Crystal record: YRuGe3 (I4mm)

This crystal was modelled from LaOsGe3 (I4mm) by replacing La by Y, then replacing Os by Ru.

How was it computed?
The geometry is from r2SCAN (500 eV cutoff) under symmetry constraints. Values from the hybrid HSE06, PBEsol and the machine-learned potential PET-MAD-S 1.6 follow a separate relaxation.

Computing times, on virtual CPUs of a shared AMD EPYC server
Method | k-points | One run
r2SCAN | 10×10×10 | 83 s on 1 CPU
PBEsol | 10×10×10 | 50 s on 1 CPU
HSE06 | 8×8×8 | 48 s on 6 CPUs
PET-MAD-S 1.6 | n/a | under 1 s on 1 CPU
PBEsol+DMFT (w2dynamics) | 10×10×10 | not given
One run is the wall time to compute the 5-atom cell from scratch, at fixed geometry with those k-points, plus any analysis of its bands, orbitals and charges, which differs between methods. DMFT's k-points and times are for primitive cells, which can have fewer atoms, and one run covers its bands and all the iterations of its loop.

HSE06 tends to make a metal's bands too wide and its moments too large, so a GGA is often nearer to measurement. The density of states is a broadened average over interpolated bands, and can be 20% or more from the value at the Fermi level itself.

Where are the atoms?
The crystal is tetragonal (I4mm). Its primitive cell in extended XYZ format, in Å:
5
Lattice="-4.3359 0 0 0 4.3359 0 2.168 -2.168 -5.0369" pbc="T T T"
Ge 0 0 -4.313
Ge -2.168 0 -2.643
Ge 0 2.168 -2.643
Y -2.168 2.168 -5.016
Ru -2.168 2.168 -1.606

What is known of its stability?
At 0 K, r2SCAN finds no imaginary vibration at the zone centre.

What does the calculation predict?
Property | Method and value
Formation energy (eV/atom) | r2SCAN gives −0.544, HSE06 gives −0.610, PBEsol gives −0.567, PET-MAD-S 1.6 gives −0.527
Volume per atom (Å³) | r2SCAN gives 18.94, HSE06 gives 18.76, PBEsol gives 18.59, PET-MAD-S 1.6 gives 18.90
Bulk modulus (GPa) | HSE06 gives 115, PBEsol gives 113, PET-MAD-S 1.6 gives 100
Density of states at E_F (states/eV per atom) | r2SCAN gives 0.35, HSE06 gives 0.30, PBEsol gives 0.35
Shear modulus (GPa) | HSE06 gives 47, PBEsol gives 41, PET-MAD-S 1.6 gives 32
Debye temperature from elasticity (K) | HSE06 gives 319, PBEsol gives 300, PET-MAD-S 1.6 gives 265

It has no band gap in r2SCAN, and the states at the Fermi level are mainly Ge p and Ru d. It has none in HSE06 either. Dynamical mean-field theory (PBEsol+DMFT in w2dynamics; U = 4.7 eV and J = 0.62 eV on Ru d) describes the paramagnet at 600 K. Such results depend on U and J. The paramagnet is a Fermi liquid. It has a mass enhancement of 1.1 and no large unscreened d moment.